Relaxed structures: MoO2

A uniaxial stress strained MoO2 along [001]. Positive strain is tensile. The atoms and the rest of the lattice relaxed, so that the only stress is the imposed one.

MoO2 (P42/mnm), +1.2% uniaxial strain along [001], spin-polarized, relaxed in PBE (Quantum ESPRESSO):
{"group": "P4_2/mnm", "cell": {"a": 4.648, "c": 3.235}, "sites": [["Mo", "2b", 0, 0, 0.5], ["O", "4g", 0.1943, 0.8057, 0]]}

MoO2 (P42/mnm), +2.4% uniaxial strain along [001], spin-polarized, relaxed in PBE (Quantum ESPRESSO):
{"group": "P4_2/mnm", "cell": {"a": 4.629, "c": 3.273}, "sites": [["Mo", "2b", 0, 0, 0.5], ["O", "4g", 0.1935, 0.8065, 0]]}

MoO2 (P42/mnm), +3.6% uniaxial strain along [001], spin-polarized, relaxed in PBE (Quantum ESPRESSO):
{"group": "P4_2/mnm", "cell": {"a": 4.611, "c": 3.311}, "sites": [["Mo", "2b", 0, 0, 0.5], ["O", "4g", 0.1928, 0.8072, 0]]}

MoO2 (P42/mnm), +3.6% uniaxial strain along [001], other dimensions held, spin-polarized, relaxed in PBE (Quantum ESPRESSO):
{"group": "P4_2/mnm", "cell": {"a": 4.668, "c": 3.311}, "sites": [["Mo", "2b", 0, 0, 0.5], ["O", "4g", 0.1933, 0.8067, 0]]}
